Hg4ZnS5 (R3m)

The starting structure is that of Hg4ZnTe5 (R3m), with Te replaced by S.

The geometry is from PBE (420 eV cutoff) under symmetry constraints. Single-point runs followed with the hybrid HSE06+D4. Values from the machine-learned potential MACE-MPA-0 follow a separate relaxation.

Computing times, on virtual CPUs of a shared Intel Xeon (Granite Rapids) server
Method | k-points | One run
PBE | 7×7×7 | 2 min on 2 CPUs
r2SCAN | 7×7×7 | 2.3 min on 2 CPUs
HSE06+D4 | 4×4×4 | 5.7 min on 2 CPUs
MACE-MPA-0 | n/a | under 1 s on 1 CPU
One run is the wall time to compute the 10-atom cell from scratch, at fixed geometry with those k-points, plus any analysis of its bands, orbitals and charges, which differs between methods.

Spin-orbit coupling is left out of the properties listed below, though the crystal holds Hg. The formation energy's elemental references include the S8 molecule.

{"space_group": "R3m (No. 160, hexagonal axes)", "abc_angstrom": [4.151, 4.151, 51.205], "angles": [90, 90, 120], "sites": [["S", "3a", 0, 0, 0.9525], ["S", "3a", 0, 0, 0.5505], ["S", "3a", 0, 0, 0.1485], ["S", "3a", 0, 0, 0.746], ["S", "3a", 0, 0, 0.3543], ["Zn", "3a", 0, 0, 0.4001], ["Hg", "3a", 0, 0, 0.0026], ["Hg", "3a", 0, 0, 0.6006], ["Hg", "3a", 0, 0, 0.1986], ["Hg", "3a", 0, 0, 0.7964]]}

Zn has 4 S at 2.35 to 2.48 Å; Hg has 4 S at 2.56 to 2.58 Å.

Property | PBE | HSE06+D4 | MACE-MPA-0
Band gap (eV) | 0.00 | 0.64 | n/a
Formation energy (eV/atom) | −0.262 | n/a | −0.247
Volume per atom (Å³) | 25.47 | n/a | 25.70
Bulk modulus (GPa) | n/a | n/a | 51

It has no band gap in PBE. The force field Stillinger-Weber disagrees on the bulk modulus, giving 77 GPa.

At 0 K, MACE-MPA-0 finds no imaginary vibration in a supercell of 40 atoms.